Relaxed structures: MnFeNi6

Biaxial strain was applied to MnFeNi6 in the (110) plane. Positive strain is tensile. The atoms and the rest of the lattice relaxed, so that the only stress is the imposed one.

MnFeNi6 (P4/mmm), -2.4% biaxial strain in the (110) plane, spin-polarized, relaxed in PBE (Quantum ESPRESSO):
{"group": "Cmmm", "cell": {"a": 4.91, "b": 5.12, "c": 6.94}, "sites": [["Fe", "2a", 0, 0, 0], ["Mn", "2d", 0, 0, 0.5], ["Ni", "2b", 0, 0.5, 0], ["Ni", "2c", 0, 0.5, 0.5], ["Ni", "8m", 0.25, 0.25, 0.2462]]}

MnFeNi6 (P4/mmm), -1.2% biaxial strain in the (110) plane, spin-polarized, relaxed in PBE (Quantum ESPRESSO):
{"group": "Cmmm", "cell": {"a": 4.97, "b": 5.072, "c": 7.026}, "sites": [["Fe", "2a", 0, 0, 0], ["Mn", "2d", 0, 0, 0.5], ["Ni", "2b", 0, 0.5, 0], ["Ni", "2c", 0, 0.5, 0.5], ["Ni", "8m", 0.25, 0.25, 0.246]]}

MnFeNi6 (P4/mmm), +1.2% biaxial strain in the (110) plane, spin-polarized, relaxed in PBE (Quantum ESPRESSO):
{"group": "Cmmm", "cell": {"a": 4.996, "b": 5.091, "c": 7.196}, "sites": [["Fe", "2a", 0, 0, 0], ["Mn", "2d", 0, 0, 0.5], ["Ni", "2b", 0, 0.5, 0], ["Ni", "2c", 0, 0.5, 0.5], ["Ni", "8m", 0.25, 0.25, 0.2457]]}

MnFeNi6 (P4/mmm), +2.4% biaxial strain in the (110) plane, spin-polarized, relaxed in PBE (Quantum ESPRESSO):
{"group": "Cmmm", "cell": {"a": 4.965, "b": 5.151, "c": 7.282}, "sites": [["Fe", "2a", 0, 0, 0], ["Mn", "2d", 0, 0, 0.5], ["Ni", "2b", 0, 0.5, 0], ["Ni", "2c", 0, 0.5, 0.5], ["Ni", "8m", 0.25, 0.25, 0.2454]]}

MnFeNi6 (P4/mmm), +2.4% biaxial strain in the (110) plane, other dimensions held, spin-polarized, relaxed in PBE (Quantum ESPRESSO):
{"group": "Cmmm", "cell": {"a": 5.031, "b": 5.151, "c": 7.282}, "sites": [["Fe", "2a", 0, 0, 0], ["Mn", "2d", 0, 0, 0.5], ["Ni", "2b", 0, 0.5, 0], ["Ni", "2c", 0, 0.5, 0.5], ["Ni", "8m", 0.25, 0.25, 0.2452]]}
